Fe3Ni3Sb2As (P-6)

Fe3Ni3Sb2As was derived from FeNiAs (P-62m) by replacing 66.7% of the As by Sb in an ordered pattern.

Method
Our DFT code relaxed the cell in r2SCAN, with our DFT code's soft PAW datasets, plane waves to 500 eV, Gaussian smearing of 0.1 eV. A copy was also relaxed with the hybrid HSE06 (our DFT code) and PBEsol (our DFT code).

Computing times, on virtual CPUs of a shared AMD EPYC server
Method | k-points | One run
r2SCAN (our DFT code) | 6×6×8 | 2.3 min on 1 CPU
PBEsol (our DFT code) | 6×6×8 | 86 s on 1 CPU
r2SCAN+rVV10 (VASP) | 6×6×8 | not given
HSE06 (our DFT code) | 6×6×8 | 83 s on 16 CPUs
PBEsol+DMFT (w2dynamics) | 10×8×8 | not given
One run is the wall time to compute the 9-atom cell from scratch, at fixed geometry with those k-points, plus any analysis of its bands, orbitals and charges, which differs between methods. DMFT's k-points and times are for primitive cells, which can have fewer atoms, and one run covers its bands and all the iterations of its loop.

r2SCAN tends to overstate a metal's moments. HSE06 tends to make a metal's bands too wide and its moments too large, so a GGA is often nearer to measurement. Bulk Fe3Ni3Sb2As was computed with parallel spins. At its relaxed geometry under PBEsol, the lower of two antiparallel starts ends about 25 meV per magnetic atom lower, so the moment, gap and stability given are not the ground state's. That test may not hold for r2SCAN, which finds much larger moments.

Structure
data_Fe3Ni3Sb2As
_symmetry_space_group_name_H-M 'P-6'
_symmetry_Int_Tables_number 174
_cell_length_a 6.179
_cell_length_b 6.179
_cell_length_c 4.029
_cell_angle_alpha 90
_cell_angle_beta 90
_cell_angle_gamma 120
loop_
_atom_site_label
_atom_site_fract_x
_atom_site_fract_y
_atom_site_fract_z
Fe1 0.5891 0.0611 0
Ni1 0.2563 0.0225 0.5
Sb1 0 0 0
As1 0.6667 0.3333 0.5
Sb2 0.3333 0.6667 0.5

Stability
At 0 K, r2SCAN finds no imaginary vibration at the zone centre, though the machine-learned potential SevenNet-0 finds it unstable against strain. In r2SCAN it is unstable against its elements.

Properties
Method | Formation energy (eV/atom) | Spin moment per atom (μB) | Volume per atom (Å³) | Bulk modulus (GPa)
r2SCAN | 0.035 | 0.90 | 14.80 | n/a
HSE06 | −0.144 | 0.88 | 15.22 | n/a
PBEsol | 0.011 | 0.74 | 13.91 | 116

It has no band gap in r2SCAN, and the states at the Fermi level are mainly Fe d and Ni d. It has none in HSE06 either. Dynamical mean-field theory (PBEsol+DMFT in w2dynamics; U = 6.6 eV and J = 0.82 eV on Fe d; U = 8.5 eV and J = 0.93 eV on Ni d; a static U of 2 eV on As p and 2 eV on Sb p) describes the paramagnet at 600 K. Such results depend on U and J, and some true Mott insulators stay metals. The paramagnet is a metal whose carriers scatter strongly off the large moments of Fe, so no mass enhancement is given. It has unscreened d moments of up to 2.1 μB.